Relaxed structures: NbTe2

Superlattices of NbTe2 and VTe2 were built with (0001) interfaces. Each has n planes of Nb and then n of V, and n was varied. Each stands free: its atoms and lattice relaxed, so the two kinds of layer share one in-plane lattice. The two pure crystals are given unstrained, in the same structure.

NbTe2 (P-3m1), relaxed in rev-vdW-DF2 (VASP):
{"group": "P-3m1", "cell": {"a": 3.672, "c": 6.798}, "sites": [["Nb", "1a", 0, 0, 0], ["Te", "2d", "1/3", "2/3", 0.2702]]}

NbVTe4 (P-3m1), 1 + 1 superlattice, spin-polarized, unstable to distortion according to a learned potential, relaxed in rev-vdW-DF2 (VASP):
{"group": "P-3m1", "cell": {"a": 3.655, "c": 13.289}, "sites": [["Nb", "1b", 0, 0, 0.5], ["Te", "2d", "1/3", "2/3", 0.3613], ["Te", "2d", "1/3", "2/3", 0.8731], ["V", "1a", 0, 0, 0]]}

NbVTe4 (P-3m1), 2 + 2 superlattice, spin-polarized, unstable to distortion according to a learned potential, relaxed in rev-vdW-DF2 (VASP):
{"group": "P-3m1", "cell": {"a": 3.647, "c": 26.676}, "sites": [["Nb", "2c", 0, 0, 0.3715], ["Te", "2d", "1/3", "2/3", 0.0582], ["Te", "2d", "1/3", "2/3", 0.3022], ["Te", "2d", "1/3", "2/3", 0.5592], ["Te", "2d", "1/3", "2/3", 0.8151], ["V", "2c", 0, 0, 0.1216]]}

NbVTe4 (P-3m1), 3 + 3 superlattice, spin-polarized, unstable to distortion according to a learned potential, relaxed in rev-vdW-DF2 (VASP):
{"group": "P-3m1", "cell": {"a": 3.649, "c": 39.998}, "sites": [["Nb", "1b", 0, 0, 0.5], ["Nb", "2c", 0, 0, 0.3287], ["Te", "2d", "1/3", "2/3", 0.1199], ["Te", "2d", "1/3", "2/3", 0.2825], ["Te", "2d", "1/3", "2/3", 0.4538], ["Te", "2d", "1/3", "2/3", 0.6251], ["Te", "2d", "1/3", "2/3", 0.7957], ["Te", "2d", "1/3", "2/3", 0.9578], ["V", "1a", 0, 0, 0], ["V", "2c", 0, 0, 0.1622]]}

NbVTe4 (P-3m1), 4 + 4 superlattice, spin-polarized, unstable to distortion according to a learned potential, relaxed in rev-vdW-DF2 (VASP):
{"group": "P-3m1", "cell": {"a": 3.649, "c": 53.37}, "sites": [["Nb", "2c", 0, 0, 0.3072], ["Nb", "2c", 0, 0, 0.4356], ["Te", "2d", "1/3", "2/3", 0.0291], ["Te", "2d", "1/3", "2/3", 0.1507], ["Te", "2d", "1/3", "2/3", 0.2726], ["Te", "2d", "1/3", "2/3", 0.401], ["Te", "2d", "1/3", "2/3", 0.5297], ["Te", "2d", "1/3", "2/3", 0.6582], ["Te", "2d", "1/3", "2/3", 0.786], ["Te", "2d", "1/3", "2/3", 0.9076], ["V", "2c", 0, 0, 0.0608], ["V", "2c", 0, 0, 0.1824]]}

VTe2 (P-3m1), spin-polarized, relaxed in rev-vdW-DF2 (VASP):
{"group": "P-3m1", "cell": {"a": 3.617, "c": 6.551}, "sites": [["Te", "2d", "1/3", "2/3", 0.26], ["V", "1a", 0, 0, 0]]}
